MgGaB2C2 (Pmm2)

This crystal was modelled from MgAlB2C2 (Pmm2; itself made from MgB2 by substitution) by replacing Al by Ga.

We optimised the atoms and lattice with plane-wave PBEsol in VASP, keeping the symmetry. For comparison we relaxed it with the machine-learned potential PET-OMat-S.

Computing times, on virtual CPUs of a shared server
Method | k-points | One run
PBEsol (VASP) | 15×8×8 | 1.7 min on 1 CPU
revTPSS (VASP) | 15×8×8 | 2.1 min on 2 CPUs
PET-OMat-S | n/a | under 1 s on 1 CPU
One run is the wall time to compute the 6-atom cell from scratch, at fixed geometry with those k-points, plus any analysis of its bands, orbitals and charges, which differs between methods.

A machine-learned potential finds that this structure, once disturbed, distorts and gains at least 100 meV per atom. The density of states is a broadened average over interpolated bands, and can be 20% or more from the value at the Fermi level itself. The formation energy's elemental references include diamond-cubic C.

Formation energy (eV/atom): PBEsol gives 0.220, PET-OMat-S gives 0.243
Volume per atom (Å³): PBEsol gives 10.63, PET-OMat-S gives 10.87
Bulk modulus (GPa): PET-OMat-S gives 109
Density of states at E_F (states/eV per atom): PBEsol gives 0.17

It has no band gap in PBEsol.

At 0 K, PET-OMat-S finds no imaginary vibration at the zone centre. In PBEsol it is unstable against its elements.

Orthorhombic, Pmm2 (No. 25), with a = 2.584 Å, b = 5.010 Å, c = 4.926 Å
B 1d (1/2, 1/2, 0.049), 1b (0, 1/2, 0.274)
C 1d (1/2, 1/2, 0.736), 1b (0, 1/2, 0.587)
Mg 1c (1/2, 0, 0.679)
Ga 1a (0, 0, 0.175)